Relaxed structures: TiO2

Superlattices of TiO2 and SnO2 were built with (001) interfaces. Each has n planes of Ti and then n of Sn, and n was varied. Each stands free: its atoms and lattice relaxed, so the two kinds of layer share one in-plane lattice. The two pure crystals are given unstrained, in the same structure.

TiSnO4 (I-4m2), 1 + 1 superlattice, relaxed in PBEsol (VASP):
{"group": "I-4m2", "cell": {"a": 3.847, "c": 10.291}, "sites": [["O", "4e", 0, 0, 0.2071], ["O", "4f", 0, 0.5, 0.5566], ["Sn", "2a", 0, 0, 0], ["Ti", "2d", 0, 0.5, 0.75]]}

TiSnO4 (Pmma), 2 + 2 superlattice, relaxed in PBEsol (VASP):
{"group": "Pmma", "cell": {"a": 3.909, "b": 3.832, "c": 10.107}, "sites": [["O", "2e", 0.25, 0, 0.1555], ["O", "2e", 0.25, 0, 0.5777], ["O", "2f", 0.25, 0.5, 0.3107], ["O", "2f", 0.25, 0.5, 0.922], ["Sn", "2e", 0.25, 0, 0.3685], ["Ti", "2f", 0.25, 0.5, 0.112]]}
